Relaxed structures: Sb2S3

Biaxial strain was applied to a sheet of Sb2S3 in its plane. Positive strain is tensile. Only the atoms relaxed in the strained cells.

A sheet of Sb2S3, -1% biaxial strain in its plane, relaxed in PBEsol (VASP):
5
Lattice="3.8245 0 0 -1.9123 3.3121 0 0 0 19.4701" pbc="T T F"
S 1.912 1.104 6.468
Sb 0 2.208 7.925
S 0 0 9.735
Sb 1.912 1.104 11.546
S 0 2.208 13.002

A sheet of Sb2S3, -0.5% biaxial strain in its plane, relaxed in PBEsol (VASP):
5
Lattice="3.8438 0 0 -1.9219 3.3289 0 0 0 19.4701" pbc="T T F"
S 1.922 1.11 6.486
Sb 0 2.219 7.932
S 0 0 9.735
Sb 1.922 1.11 11.538
S 0 2.219 12.985

A sheet of Sb2S3, +0.5% biaxial strain in its plane, relaxed in PBEsol (VASP):
5
Lattice="3.8825 0 0 -1.9412 3.3623 0 0 0 19.4701" pbc="T T F"
S 1.941 1.121 6.52
Sb 0 2.242 7.948
S 0 0 9.735
Sb 1.941 1.121 11.522
S 0 2.242 12.95

A sheet of Sb2S3, +1% biaxial strain in its plane, relaxed in PBEsol (VASP):
5
Lattice="3.9018 0 0 -1.9509 3.379 0 0 0 19.4701" pbc="T T F"
S 1.951 1.126 6.538
Sb 0 2.253 7.956
S 0 0 9.735
Sb 1.951 1.126 11.515
S 0 2.253 12.932
